Relaxed structures: GeSn9

Biaxial strain was applied to GeSn9 in the (0001) plane. Positive strain is tensile. Indices refer to the conventional cell of the ordered crystal (R3m). On the cubic axes of the simpler crystal in which Sn and Ge aren't told apart, (0001) is of the type {111}. The atoms and the rest of the lattice relaxed, so that the only stress is the imposed one.

GeSn9 (R3m), relaxed in HISS (our DFT code):
{"group": "R3m", "cell": {"a": 4.548, "c": 55.643}, "sites": [["Ge", "3a", 0, 0, 0.15], ["Sn", "3a", 0, 0, 0.1025], ["Sn", "3a", 0, 0, 0.3001], ["Sn", "3a", 0, 0, 0.3506], ["Sn", "3a", 0, 0, 0.4973], ["Sn", "3a", 0, 0, 0.5481], ["Sn", "3a", 0, 0, 0.7013], ["Sn", "3a", 0, 0, 0.7519], ["Sn", "3a", 0, 0, 0.8988], ["Sn", "3a", 0, 0, 0.9494]]}

GeSn9 (R3m), relaxed in LDA (CP2K):
{"group": "R3m", "cell": {"a": 4.485, "c": 54.834}, "sites": [["Ge", "3a", 0, 0, 0.8499], ["Sn", "3a", 0, 0, 0.0506], ["Sn", "3a", 0, 0, 0.1012], ["Sn", "3a", 0, 0, 0.2482], ["Sn", "3a", 0, 0, 0.2987], ["Sn", "3a", 0, 0, 0.4518], ["Sn", "3a", 0, 0, 0.5026], ["Sn", "3a", 0, 0, 0.6494], ["Sn", "3a", 0, 0, 0.7], ["Sn", "3a", 0, 0, 0.8976]]}

GeSn9 (R3m), -1.5% biaxial strain in the (0001) plane, relaxed in r2SCAN (our DFT code):
{"group": "R3m", "cell": {"a": 4.519, "c": 56.543}, "sites": [["Ge", "3a", 0, 0, 0.1499], ["Sn", "3a", 0, 0, 0.1029], ["Sn", "3a", 0, 0, 0.3003], ["Sn", "3a", 0, 0, 0.3504], ["Sn", "3a", 0, 0, 0.4974], ["Sn", "3a", 0, 0, 0.5477], ["Sn", "3a", 0, 0, 0.7017], ["Sn", "3a", 0, 0, 0.7517], ["Sn", "3a", 0, 0, 0.899], ["Sn", "3a", 0, 0, 0.949]]}

GeSn9 (R3m), -1.5% biaxial strain in the (0001) plane, relaxed in PBEsol (our DFT code):
{"group": "R3m", "cell": {"a": 4.5, "c": 56.439}, "sites": [["Ge", "3a", 0, 0, 0.85], ["Sn", "3a", 0, 0, 0.0511], ["Sn", "3a", 0, 0, 0.101], ["Sn", "3a", 0, 0, 0.2483], ["Sn", "3a", 0, 0, 0.2983], ["Sn", "3a", 0, 0, 0.4524], ["Sn", "3a", 0, 0, 0.5026], ["Sn", "3a", 0, 0, 0.6497], ["Sn", "3a", 0, 0, 0.6997], ["Sn", "3a", 0, 0, 0.897]]}

GeSn9 (R3m), -1.5% biaxial strain in the (0001) plane, relaxed in HSE06 (our DFT code):
{"group": "R3m", "cell": {"a": 4.512, "c": 56.436}, "sites": [["Ge", "3a", 0, 0, 0.1499], ["Sn", "3a", 0, 0, 0.1028], ["Sn", "3a", 0, 0, 0.3003], ["Sn", "3a", 0, 0, 0.3504], ["Sn", "3a", 0, 0, 0.4974], ["Sn", "3a", 0, 0, 0.5478], ["Sn", "3a", 0, 0, 0.7016], ["Sn", "3a", 0, 0, 0.7517], ["Sn", "3a", 0, 0, 0.899], ["Sn", "3a", 0, 0, 0.9491]]}

GeSn9 (R3m), -1.5% biaxial strain in the (0001) plane, relaxed in HISS (our DFT code):
{"group": "R3m", "cell": {"a": 4.48, "c": 56.037}, "sites": [["Ge", "3a", 0, 0, 0.8501], ["Sn", "3a", 0, 0, 0.0509], ["Sn", "3a", 0, 0, 0.101], ["Sn", "3a", 0, 0, 0.2484], ["Sn", "3a", 0, 0, 0.2984], ["Sn", "3a", 0, 0, 0.4522], ["Sn", "3a", 0, 0, 0.5025], ["Sn", "3a", 0, 0, 0.6496], ["Sn", "3a", 0, 0, 0.6997], ["Sn", "3a", 0, 0, 0.8972]]}

GeSn9 (R3m), -1.5% biaxial strain in the (0001) plane, relaxed in LDA (CP2K):
{"group": "R3m", "cell": {"a": 4.418, "c": 55.253}, "sites": [["Ge", "3a", 0, 0, 0.15], ["Sn", "3a", 0, 0, 0.1027], ["Sn", "3a", 0, 0, 0.3003], ["Sn", "3a", 0, 0, 0.3504], ["Sn", "3a", 0, 0, 0.4976], ["Sn", "3a", 0, 0, 0.5479], ["Sn", "3a", 0, 0, 0.7015], ["Sn", "3a", 0, 0, 0.7516], ["Sn", "3a", 0, 0, 0.899], ["Sn", "3a", 0, 0, 0.9491]]}

GeSn9 (R3m), +1.5% biaxial strain in the (0001) plane, relaxed in r2SCAN (our DFT code):
{"group": "R3m", "cell": {"a": 4.656, "c": 55.701}, "sites": [["Ge", "3a", 0, 0, 0.1502], ["Sn", "3a", 0, 0, 0.1023], ["Sn", "3a", 0, 0, 0.2998], ["Sn", "3a", 0, 0, 0.3509], ["Sn", "3a", 0, 0, 0.4971], ["Sn", "3a", 0, 0, 0.5483], ["Sn", "3a", 0, 0, 0.7011], ["Sn", "3a", 0, 0, 0.7522], ["Sn", "3a", 0, 0, 0.8985], ["Sn", "3a", 0, 0, 0.9496]]}

GeSn9 (R3m), +1.5% biaxial strain in the (0001) plane, relaxed in PBEsol (our DFT code):
{"group": "R3m", "cell": {"a": 4.637, "c": 55.444}, "sites": [["Ge", "3a", 0, 0, 0.1503], ["Sn", "3a", 0, 0, 0.1023], ["Sn", "3a", 0, 0, 0.2998], ["Sn", "3a", 0, 0, 0.3509], ["Sn", "3a", 0, 0, 0.4971], ["Sn", "3a", 0, 0, 0.5483], ["Sn", "3a", 0, 0, 0.7011], ["Sn", "3a", 0, 0, 0.7521], ["Sn", "3a", 0, 0, 0.8985], ["Sn", "3a", 0, 0, 0.9496]]}

GeSn9 (R3m), +1.5% biaxial strain in the (0001) plane, relaxed in HSE06 (our DFT code):
{"group": "R3m", "cell": {"a": 4.649, "c": 55.655}, "sites": [["Ge", "3a", 0, 0, 0.1502], ["Sn", "3a", 0, 0, 0.1023], ["Sn", "3a", 0, 0, 0.2998], ["Sn", "3a", 0, 0, 0.3508], ["Sn", "3a", 0, 0, 0.4972], ["Sn", "3a", 0, 0, 0.5484], ["Sn", "3a", 0, 0, 0.7011], ["Sn", "3a", 0, 0, 0.7521], ["Sn", "3a", 0, 0, 0.8986], ["Sn", "3a", 0, 0, 0.9496]]}

GeSn9 (R3m), +1.5% biaxial strain in the (0001) plane, relaxed in HISS (our DFT code):
{"group": "R3m", "cell": {"a": 4.616, "c": 55.278}, "sites": [["Ge", "3a", 0, 0, 0.1501], ["Sn", "3a", 0, 0, 0.1022], ["Sn", "3a", 0, 0, 0.2998], ["Sn", "3a", 0, 0, 0.3508], ["Sn", "3a", 0, 0, 0.4972], ["Sn", "3a", 0, 0, 0.5484], ["Sn", "3a", 0, 0, 0.7011], ["Sn", "3a", 0, 0, 0.7521], ["Sn", "3a", 0, 0, 0.8986], ["Sn", "3a", 0, 0, 0.9496]]}

GeSn9 (R3m), +1.5% biaxial strain in the (0001) plane, relaxed in LDA (CP2K):
{"group": "R3m", "cell": {"a": 4.552, "c": 54.438}, "sites": [["Ge", "3a", 0, 0, 0.1502], ["Sn", "3a", 0, 0, 0.1021], ["Sn", "3a", 0, 0, 0.2998], ["Sn", "3a", 0, 0, 0.3508], ["Sn", "3a", 0, 0, 0.4973], ["Sn", "3a", 0, 0, 0.5484], ["Sn", "3a", 0, 0, 0.701], ["Sn", "3a", 0, 0, 0.752], ["Sn", "3a", 0, 0, 0.8986], ["Sn", "3a", 0, 0, 0.9496]]}

GeSn9 (R3m), +3% biaxial strain in the (0001) plane, relaxed in r2SCAN (our DFT code):
{"group": "R3m", "cell": {"a": 4.725, "c": 55.295}, "sites": [["Ge", "3a", 0, 0, 0.8497], ["Sn", "3a", 0, 0, 0.0501], ["Sn", "3a", 0, 0, 0.1017], ["Sn", "3a", 0, 0, 0.2477], ["Sn", "3a", 0, 0, 0.2992], ["Sn", "3a", 0, 0, 0.4513], ["Sn", "3a", 0, 0, 0.503], ["Sn", "3a", 0, 0, 0.6489], ["Sn", "3a", 0, 0, 0.7004], ["Sn", "3a", 0, 0, 0.898]]}

GeSn9 (R3m), +3% biaxial strain in the (0001) plane, relaxed in PBEsol (our DFT code):
{"group": "R3m", "cell": {"a": 4.705, "c": 54.923}, "sites": [["Ge", "3a", 0, 0, 0.8495], ["Sn", "3a", 0, 0, 0.05], ["Sn", "3a", 0, 0, 0.1017], ["Sn", "3a", 0, 0, 0.2477], ["Sn", "3a", 0, 0, 0.2993], ["Sn", "3a", 0, 0, 0.4513], ["Sn", "3a", 0, 0, 0.5031], ["Sn", "3a", 0, 0, 0.6489], ["Sn", "3a", 0, 0, 0.7005], ["Sn", "3a", 0, 0, 0.8981]]}

GeSn9 (R3m), +3% biaxial strain in the (0001) plane, relaxed in HSE06 (our DFT code):
{"group": "R3m", "cell": {"a": 4.718, "c": 55.298}, "sites": [["Ge", "3a", 0, 0, 0.8497], ["Sn", "3a", 0, 0, 0.0502], ["Sn", "3a", 0, 0, 0.1016], ["Sn", "3a", 0, 0, 0.2477], ["Sn", "3a", 0, 0, 0.2991], ["Sn", "3a", 0, 0, 0.4513], ["Sn", "3a", 0, 0, 0.503], ["Sn", "3a", 0, 0, 0.6489], ["Sn", "3a", 0, 0, 0.7004], ["Sn", "3a", 0, 0, 0.898]]}

GeSn9 (R3m), +3% biaxial strain in the (0001) plane, relaxed in HISS (our DFT code):
{"group": "R3m", "cell": {"a": 4.684, "c": 54.94}, "sites": [["Ge", "3a", 0, 0, 0.8497], ["Sn", "3a", 0, 0, 0.0502], ["Sn", "3a", 0, 0, 0.1016], ["Sn", "3a", 0, 0, 0.2478], ["Sn", "3a", 0, 0, 0.2992], ["Sn", "3a", 0, 0, 0.4513], ["Sn", "3a", 0, 0, 0.5029], ["Sn", "3a", 0, 0, 0.649], ["Sn", "3a", 0, 0, 0.7004], ["Sn", "3a", 0, 0, 0.898]]}

GeSn9 (R3m), +3% biaxial strain in the (0001) plane, relaxed in LDA (CP2K):
{"group": "R3m", "cell": {"a": 4.619, "c": 54.027}, "sites": [["Ge", "3a", 0, 0, 0.1504], ["Sn", "3a", 0, 0, 0.1018], ["Sn", "3a", 0, 0, 0.2995], ["Sn", "3a", 0, 0, 0.351], ["Sn", "3a", 0, 0, 0.4972], ["Sn", "3a", 0, 0, 0.5488], ["Sn", "3a", 0, 0, 0.7007], ["Sn", "3a", 0, 0, 0.7522], ["Sn", "3a", 0, 0, 0.8984], ["Sn", "3a", 0, 0, 0.9499]]}

GeSn9 (R3m), +3% biaxial strain in the (0001) plane, other dimensions held, relaxed in r2SCAN (our DFT code):
{"group": "R3m", "cell": {"a": 4.725, "c": 56.102}, "sites": [["Ge", "3a", 0, 0, 0.8499], ["Sn", "3a", 0, 0, 0.0503], ["Sn", "3a", 0, 0, 0.1015], ["Sn", "3a", 0, 0, 0.2478], ["Sn", "3a", 0, 0, 0.299], ["Sn", "3a", 0, 0, 0.4515], ["Sn", "3a", 0, 0, 0.5029], ["Sn", "3a", 0, 0, 0.6491], ["Sn", "3a", 0, 0, 0.7003], ["Sn", "3a", 0, 0, 0.8978]]}

GeSn9 (R3m), +3% biaxial strain in the (0001) plane, other dimensions held, relaxed in PBEsol (our DFT code):
{"group": "R3m", "cell": {"a": 4.705, "c": 55.933}, "sites": [["Ge", "3a", 0, 0, 0.8498], ["Sn", "3a", 0, 0, 0.0503], ["Sn", "3a", 0, 0, 0.1015], ["Sn", "3a", 0, 0, 0.2479], ["Sn", "3a", 0, 0, 0.2991], ["Sn", "3a", 0, 0, 0.4515], ["Sn", "3a", 0, 0, 0.5029], ["Sn", "3a", 0, 0, 0.6491], ["Sn", "3a", 0, 0, 0.7003], ["Sn", "3a", 0, 0, 0.8978]]}

GeSn9 (R3m), +3% biaxial strain in the (0001) plane, other dimensions held, relaxed in HSE06 (our DFT code):
{"group": "R3m", "cell": {"a": 4.718, "c": 56.031}, "sites": [["Ge", "3a", 0, 0, 0.8499], ["Sn", "3a", 0, 0, 0.0503], ["Sn", "3a", 0, 0, 0.1015], ["Sn", "3a", 0, 0, 0.2479], ["Sn", "3a", 0, 0, 0.299], ["Sn", "3a", 0, 0, 0.4515], ["Sn", "3a", 0, 0, 0.5028], ["Sn", "3a", 0, 0, 0.6491], ["Sn", "3a", 0, 0, 0.7002], ["Sn", "3a", 0, 0, 0.8979]]}

GeSn9 (R3m), +3% biaxial strain in the (0001) plane, other dimensions held, relaxed in HISS (our DFT code):
{"group": "R3m", "cell": {"a": 4.684, "c": 55.644}, "sites": [["Ge", "3a", 0, 0, 0.8499], ["Sn", "3a", 0, 0, 0.0503], ["Sn", "3a", 0, 0, 0.1014], ["Sn", "3a", 0, 0, 0.2479], ["Sn", "3a", 0, 0, 0.299], ["Sn", "3a", 0, 0, 0.4515], ["Sn", "3a", 0, 0, 0.5028], ["Sn", "3a", 0, 0, 0.6491], ["Sn", "3a", 0, 0, 0.7002], ["Sn", "3a", 0, 0, 0.8979]]}

GeSn9 (R3m), +3% biaxial strain in the (0001) plane, other dimensions held, relaxed in LDA (CP2K):
{"group": "R3m", "cell": {"a": 4.619, "c": 54.84}, "sites": [["Ge", "3a", 0, 0, 0.1502], ["Sn", "3a", 0, 0, 0.102], ["Sn", "3a", 0, 0, 0.2997], ["Sn", "3a", 0, 0, 0.3509], ["Sn", "3a", 0, 0, 0.4973], ["Sn", "3a", 0, 0, 0.5486], ["Sn", "3a", 0, 0, 0.7009], ["Sn", "3a", 0, 0, 0.7521], ["Sn", "3a", 0, 0, 0.8986], ["Sn", "3a", 0, 0, 0.9497]]}
